Relaxed structures: YSc2In2N5

In YSc2In2N5, one N atom in 15 (next to 3 In and 3 Sc) was replaced by O or Se. All runs used one cell of 30 atoms, in which the atoms and the lattice relaxed.

O substituting for N (next to 3 In and 3 Sc) in YSc2In2N5 (Cm), 1 in 15, relaxed in PBE (Quantum ESPRESSO):
30
Lattice="5.4665 -4.961 0.0152 5.4665 4.961 0.0152 -3.9562 0 7.0508" pbc="T T T"
O 4.021 0 0.57
N 3.997 -3.284 0.662
N 3.997 3.284 0.662
In 2.452 -1.696 1.38
In 7.954 0 1.359
In 2.452 1.696 1.38
N 1.002 0 2.035
N 6.405 -1.618 2.077
N 6.405 1.618 2.077
In 4.948 -3.302 2.834
In 4.948 3.302 2.834
In 4.981 0 2.937
N 3.541 -1.647 3.514
N 3.541 1.647 3.514
N -1.9 0 3.567
Y 1.981 -3.304 4.244
Y 1.978 0 4.243
Y 1.981 3.304 4.244
N 0.485 -1.658 5.082
N 5.946 0 5.101
N 0.485 1.658 5.082
Sc 4.52 -1.659 5.738
Sc -0.97 0 5.651
Sc 4.52 1.659 5.738
N 2.991 -3.31 6.37
N 2.975 0 6.356
N 2.991 3.31 6.37
Sc 1.542 -1.669 7.047
Sc -3.93 0 7.049
Sc 1.542 1.669 7.047

Se substituting for N (next to 3 In and 3 Sc) in YSc2In2N5 (Cm), 1 in 15, relaxed in PBE (Quantum ESPRESSO):
30
Lattice="5.5498 -5.0333 0.017 5.5498 5.0333 0.017 -4.0147 0 7.1751" pbc="T T T"
Sc 11.092 0 0.033
N 4.078 -3.366 0.653
N 4.078 3.366 0.653
Se 4.075 0 0.779
In 8.045 0 1.328
In 2.371 -1.808 1.444
In 2.371 1.808 1.444
N 6.532 -1.656 2.123
N 0.948 0 2.106
N 6.532 1.656 2.123
In 4.987 -3.338 2.833
In 4.987 3.338 2.833
In 5.066 0 3.205
N -1.957 0 3.611
N 3.621 -1.703 3.708
N 3.621 1.703 3.708
Y 2.016 -3.345 4.291
Y 2.013 0 4.328
Y 2.016 3.345 4.291
N 0.522 -1.683 5.167
N 6.074 0 5.206
N 0.522 1.683 5.167
Sc -1.032 0 5.548
Sc 4.601 -1.71 5.832
Sc 4.601 1.71 5.832
N 3.04 -3.367 6.444
N 3.065 0 6.445
N 3.04 3.367 6.444
Sc 1.672 -1.836 7.074
Sc 1.672 1.836 7.074
